Crystal record: Ti2WAl3 (Cmmm)

Ti2WAl3 was modelled from Ti2NbAl3 (Cmmm) by replacing Nb by W.

How was it computed?
r2SCAN: meta-GGA DFT, gave the structure
HSE06: hybrid DFT, relaxed for itself

Computing times, on virtual CPUs of a shared Intel Xeon server
Method | k-points | One run
r2SCAN | 9×9×9 | 55 s on 1 CPU
r2SCAN+SOC | 9×9×9 | 77 s on 2 CPUs
HSE06 | 7×7×7 | 76 s on 2 CPUs
One run is the wall time to compute the 6-atom cell from scratch, at fixed geometry with those k-points, plus any analysis of its bands, orbitals and charges, which differs between methods.

The plasma energy is the unscreened one, from the bands' slopes on the Fermi surface, which was sampled on a fine grid of its own, and not on the k-mesh. It is not the plasmon's energy, which is shifted by transitions between bands. Among metals that have been measured, Drude fits to optical data mostly come within 10% of such values for simple and noble metals. They are up to about 40% lower for transition metals and their compounds, and lower still for strongly correlated ones. The mean over directions is a root mean square. Spin-orbit coupling can matter with W: in tests on metals with 5d elements, it lowered the plasma energy by 5% typically and 17% at most. The resistivity is only the part that phonons cause in a perfect, ordered crystal, by the Boltzmann equation with harmonic phonons and no thermal expansion. In tests, half of 74 compounds measured 1.1 to 2 times r2SCAN's value, or 1.2 to 2.1 times PBEsol's, in part from their defects. A quarter measured more, carbides often several times as much, and a few about a third less than was computed. Spin-orbit coupling is left out, and can matter with W: in tests with Ta, W, Re, Ir and Pt, leaving it out put the resistivity 4 to 36% low. The mean over directions is the inverse of the mean conductivity, and is near a polycrystal's value. HSE06 tends to make a metal's bands too wide and its moments too large, so a GGA is often nearer to measurement.

Where are the atoms?
The crystal is orthorhombic (Cmmm). Its primitive cell in POSCAR format:
Ti2WAl3
1.0
2.0234 -5.5339 0
2.0234 5.5339 0
0 0 4.1846
Al Ti W
3 2 1
Direct
0.5 0.5 0.5
0.836 0.164 0.5
0.164 0.836 0.5
0.6611 0.3389 0
0.3389 0.6611 0
0 0 0

What does the calculation predict?
Property | r2SCAN | HSE06
Formation energy (eV/atom) | −0.330 | −0.311
Volume per atom (Å³) | 15.62 | 15.58
Resistivity from phonons at 300 K (mean over directions), in μΩ cm | 22.8 | n/a
Drude plasma energy (mean over directions), in eV | 4.52 | n/a

It has no band gap in r2SCAN, and the states at the Fermi level are mainly Ti d and W d. It has none in HSE06 either.

What is known of its stability?
At 0 K, r2SCAN finds no imaginary vibration in a supercell of 288 atoms.